Cubic TiSi3Ru4 from first principles

TiSi3Ru4 was modelled from TiRu (Pm-3m) by replacing 75% of the Ti by Si in an ordered pattern.

Method
The geometry is from PBEsol (Quantum ESPRESSO, 40 Ry cutoff) under symmetry constraints. Values from the machine-learned potential PET-OMAD-S follow a separate relaxation.

Computing times, on virtual CPUs of a shared server
Method | k-points | Work | Runs | Total CPU time
PBEsol (Quantum ESPRESSO) | 9×9×9 | 5 cells of 8 atoms, relaxed, with phonons, elastic constants and thermal expansion | 154 | 180 h
PET-OMAD-S | n/a | 5 cells of 8 atoms, relaxed, with phonons, elastic constants and thermal expansion | 128 | 1.1 min
This crystal was computed as one of a series. A total includes any relaxation, mostly from another method's geometry, and further runs for band edges, spin states, other properties or references, whose cells and meshes can differ.

The thermal expansion is from quasi-harmonic theory to first order, for the perfect crystal. Against 85 measured crystals, PBEsol's mean coefficient was typically 8% off in insulators and 12% in metals, mostly too low, and one time in ten a quarter off or more. The phonons were computed in supercells, with k-meshes of their own. The learned potential's expansion is only a rough guide: typically 10% off PBEsol's, and at times a third or more.

Structure
The crystal is cubic (Im-3m). Its primitive cell in JSON:
{"lattice_angstrom": [[2.9337, 2.9337, 2.9337], [-2.9337, 2.9337, -2.9337], [-2.9337, 2.9337, 2.9337]], "species": ["Si", "Si", "Si", "Ti", "Ru", "Ru", "Ru", "Ru"], "fractional": [[0.0, 0.0, 0.0], [0.0, 0.5, 0.5], [0.5, 0.0, 0.5], [0.5, 0.5, 0.0], [0.5, 0.0, 0.0], [0.5, 0.5, 0.5], [0.0, 0.0, 0.5], [0.0, 0.5, 0.0]]}

Properties
Band gap (eV): PBEsol gives 0.29
Formation energy (eV/atom): PBEsol gives −0.810, PET-OMAD-S gives −0.832
Volume per atom (Å³): PBEsol gives 12.62, PET-OMAD-S gives 12.63
Mean linear thermal expansion coefficient at 300 K (10⁻⁶/K): PBEsol gives 7.92, PET-OMAD-S gives 8.14

The PBEsol gap is so narrow that the bands may be crossed or inverted.

Stability
At 0 K, PBEsol finds no imaginary vibration at the zone centre. Its PBEsol energy of mixing from TiRu and SiRu in the Pm-3m structure is −83 meV/atom.